Relaxed structures: Pb4STe3

In Pb4STe3, a fraction x of the Te atoms was replaced by Se. Every composition used one cell of 16 atoms with 6 of these sites, and the atoms and the lattice relaxed.

Pb4STe2Se (I4/mmm), unstable to distortion according to a learned potential, relaxed in HSE06 (VASP):
{"group": "I4/mmm", "cell": {"a": 6.333, "c": 25.07}, "sites": [["Pb", "2a", 0, 0, 0], ["Pb", "2b", 0, 0, 0.5], ["Pb", "4e", 0, 0, 0.2445], ["Pb", "8g", 0, 0.5, 0.1315], ["S", "4d", 0, 0.5, 0.25], ["Se", "4e", 0, 0, 0.1251], ["Te", "4c", 0, 0.5, 0], ["Te", "4e", 0, 0, 0.3724]]}

Pb4STe2Se (I4/mmm), unstable to distortion according to a learned potential, relaxed in PBEsol (VASP):
{"group": "I4/mmm", "cell": {"a": 6.264, "c": 24.793}, "sites": [["Pb", "2a", 0, 0, 0], ["Pb", "2b", 0, 0, 0.5], ["Pb", "4e", 0, 0, 0.2445], ["Pb", "8g", 0, 0.5, 0.1315], ["S", "4d", 0, 0.5, 0.25], ["Se", "4e", 0, 0, 0.1244], ["Te", "4c", 0, 0.5, 0], ["Te", "4e", 0, 0, 0.3722]]}

Pb4STe2Se (I4/mmm), unstable to distortion according to a learned potential, relaxed in r2SCAN (VASP):
{"group": "I4/mmm", "cell": {"a": 6.348, "c": 25.127}, "sites": [["Pb", "2a", 0, 0, 0], ["Pb", "2b", 0, 0, 0.5], ["Pb", "4e", 0, 0, 0.2444], ["Pb", "8g", 0, 0.5, 0.1317], ["S", "4d", 0, 0.5, 0.25], ["Se", "4e", 0, 0, 0.1251], ["Te", "4c", 0, 0.5, 0], ["Te", "4e", 0, 0, 0.3721]]}

Pb4STeSe2 (P4/mmm), relaxed in HSE06 (VASP):
{"group": "P4/mmm", "cell": {"a": 4.411, "c": 12.369}, "sites": [["Pb", "1a", 0, 0, 0], ["Pb", "1b", 0, 0, 0.5], ["Pb", "2h", 0.5, 0.5, 0.2624], ["S", "1d", 0.5, 0.5, 0.5], ["Se", "2g", 0, 0, 0.2534], ["Te", "1c", 0.5, 0.5, 0]]}

Pb8S2TeSe5 (I4/mmm), relaxed in PBEsol (VASP):
{"group": "I4/mmm", "cell": {"a": 6.121, "c": 24.311}, "sites": [["Pb", "4c", 0, 0.5, 0], ["Pb", "4d", 0, 0.5, 0.25], ["Pb", "4e", 0, 0, 0.1324], ["Pb", "4e", 0, 0, 0.374], ["S", "4e", 0, 0, 0.2522], ["Se", "2b", 0, 0, 0.5], ["Se", "8g", 0, 0.5, 0.1259], ["Te", "2a", 0, 0, 0]]}

Pb8S2TeSe5 (I4/mmm), relaxed in r2SCAN (VASP):
{"group": "I4/mmm", "cell": {"a": 6.197, "c": 24.616}, "sites": [["Pb", "4c", 0, 0.5, 0], ["Pb", "4d", 0, 0.5, 0.25], ["Pb", "4e", 0, 0, 0.1325], ["Pb", "4e", 0, 0, 0.3739], ["S", "4e", 0, 0, 0.2519], ["Se", "2b", 0, 0, 0.5], ["Se", "8g", 0, 0.5, 0.1261], ["Te", "2a", 0, 0, 0]]}

Pb4SSe3 (P4/mmm), relaxed in HSE06 (VASP):
{"group": "P4/mmm", "cell": {"a": 4.335, "c": 12.218}, "sites": [["Pb", "1a", 0, 0, 0], ["Pb", "1b", 0, 0, 0.5], ["Pb", "2h", 0.5, 0.5, 0.255], ["S", "1d", 0.5, 0.5, 0.5], ["Se", "1c", 0.5, 0.5, 0], ["Se", "2g", 0, 0, 0.2512]]}
